Mn6CuAl (P4/mmm)

Mn6CuAl was built from Ni6CuAl (P4/mmm) by replacing Ni by Mn.

Method
We optimised the atoms and lattice with plane-wave PBEsol in VASP, keeping the symmetry. For comparison we relaxed it with the machine-learned potential MACE-MPA-0.

Computing times, on virtual CPUs of a shared server
Method | k-points | One run
PBEsol (VASP) | 11×11×5 | 4.1 min on 8 CPUs
MACE-MPA-0 | n/a | under 1 s on 1 CPU
One run is the wall time to compute the 8-atom cell from scratch, at fixed geometry with those k-points, plus any analysis of its bands, orbitals and charges, which differs between methods.

The formation energy's elemental references include antiferromagnetic fcc Mn. The spins were started parallel, and another order may lie lower.

Properties
Property | Method and value
Formation energy (eV/atom) | MACE-MPA-0 gives 0.022
Volume per atom (Å³) | MACE-MPA-0 gives 12.46
Bulk modulus (GPa) | MACE-MPA-0 gives 114

Stability
At 0 K, MACE-MPA-0 finds no imaginary vibration in a supercell of 32 atoms. In PBEsol it is unstable against its elements.

Structure
data_Mn6CuAl
_symmetry_space_group_name_H-M 'P4/mmm'
_symmetry_Int_Tables_number 123
_cell_length_a 3.595
_cell_length_b 3.595
_cell_length_c 7.042
_cell_angle_alpha 90
_cell_angle_beta 90
_cell_angle_gamma 90
loop_
_atom_site_label
_atom_site_fract_x
_atom_site_fract_y
_atom_site_fract_z
Al1 0 0 0
Mn1 0.5 0.5 0
Mn2 0.5 0.5 0.5
Mn3 0 0.5 0.2561
Cu1 0 0 0.5